Relaxed structures: Ba2TaSnO6

Biaxial strain was applied to Ba2TaSnO6 in the (001) plane. Positive strain is tensile. The atoms and the rest of the lattice relaxed, so that the only stress is the imposed one.

Ba2TaSnO6 (P4/mmm), +1.2% biaxial strain in the (001) plane, relaxed in PBEsol (VASP):
{"group": "P4/mmm", "cell": {"a": 4.198, "c": 8.368}, "sites": [["Ba", "2h", 0.5, 0.5, 0.2452], ["O", "2e", 0, 0.5, 0.5], ["O", "2f", 0, 0.5, 0], ["O", "2g", 0, 0, 0.2675], ["Sn", "1a", 0, 0, 0], ["Ta", "1b", 0, 0, 0.5]]}

Ba2TaSnO6 (P4/mmm), +2.4% biaxial strain in the (001) plane, relaxed in PBEsol (VASP):
{"group": "P4/mmm", "cell": {"a": 4.248, "c": 8.311}, "sites": [["Ba", "2h", 0.5, 0.5, 0.2451], ["O", "2e", 0, 0.5, 0.5], ["O", "2f", 0, 0.5, 0], ["O", "2g", 0, 0, 0.267], ["Sn", "1a", 0, 0, 0], ["Ta", "1b", 0, 0, 0.5]]}

Ba2TaSnO6 (P4/mmm), +3.6% biaxial strain in the (001) plane, relaxed in PBEsol (VASP):
{"group": "P4/mmm", "cell": {"a": 4.298, "c": 8.259}, "sites": [["Ba", "2h", 0.5, 0.5, 0.2449], ["O", "2e", 0, 0.5, 0.5], ["O", "2f", 0, 0.5, 0], ["O", "2g", 0, 0, 0.2665], ["Sn", "1a", 0, 0, 0], ["Ta", "1b", 0, 0, 0.5]]}

Ba2TaSnO6 (P4/mmm), +3.6% biaxial strain in the (001) plane, other dimensions held, relaxed in PBEsol (VASP):
{"group": "P4/mmm", "cell": {"a": 4.298, "c": 8.43}, "sites": [["Ba", "2h", 0.5, 0.5, 0.2457], ["O", "2e", 0, 0.5, 0.5], ["O", "2f", 0, 0.5, 0], ["O", "2g", 0, 0, 0.2693], ["Sn", "1a", 0, 0, 0], ["Ta", "1b", 0, 0, 0.5]]}
